Crystal record: Cd5HgS3TeSe2 (Cm)

Cd5HgS3TeSe2 was modelled from Cd5HgS3Te3 (Cm; itself made from CdS by substitution) by replacing 66.7% of the Te by Se in an ordered pattern.

How was it computed?
We optimised the atoms and lattice with plane-wave r2SCAN in VASP, keeping the symmetry. We then ran the hybrid HSE06 (VASP) on the result.

Computing times, on virtual CPUs of a shared Intel Xeon server
Method | k-points | One run
r2SCAN (VASP) | 6×6×3 | not given
r2SCAN (GPAW) | 6×6×3 | 26 min on 8 CPUs
r2SCAN0 (VASP) | 3×3×2 | not given
HSE06 (VASP) | 3×3×2 | not given
One run is the wall time to compute the 12-atom cell from scratch, at fixed geometry with those k-points, plus any analysis of its bands, orbitals and charges, which differs between methods.

Spin-orbit coupling is left out of the properties listed below, though the crystal holds Hg and Te. The formation energy's elemental references include the S8 molecule.

Where are the atoms?
{"space_group": "Cm (No. 8)", "abc_angstrom": [15.914, 4.317, 10.239], "angles": [90, 105.6, 90], "sites": [["S", "2a", 0.8519, 0, 0.8099], ["S", "2a", 0.9022, 0, 0.4358], ["S", "2a", 0.1852, 0, 0.4904], ["Cd", "2a", 0.7278, 0, 0.9221], ["Cd", "2a", 0.1067, 0, 0.2362], ["Cd", "2a", 0.3922, 0, 0.2978], ["Cd", "2a", 0.7779, 0, 0.5533], ["Cd", "2a", 0.441, 0, 0.8871], ["Te", "2a", 0.2352, 0, 0.0957], ["Se", "2a", 0.5099, 0, 0.1571], ["Se", "2a", 0.5675, 0, 0.7581], ["Hg", "2a", 0.0564, 0, 0.6025]]}

What does the calculation predict?
Band gap (eV): r2SCAN gives 0.62, HSE06 gives 1.11
Formation energy (eV/atom): r2SCAN gives −0.627
Volume per atom (Å³): r2SCAN gives 28.23
Harmonic-mean electron mass (m_e): r2SCAN gives 0.094

In r2SCAN the gap is direct; the conduction edge is mainly Cd s and S s. r2SCAN0 typically makes a semiconductor's gap 0.7 eV too wide. The hybrid r2SCAN0 in the program VASP disagrees on the band gap, giving 1.96 eV. Local-orbital LDA in the program SIESTA disagrees on the band gap, giving 0.13 eV.

What is known of its stability?
At 0 K, the machine-learned potential PET-OMAD-S finds no imaginary vibration in a supercell of 24 atoms. Its r2SCAN energy of mixing from Cd5HgS3Te3 and Cd5HgS3Se3 in the Cm structure is +10 meV/atom.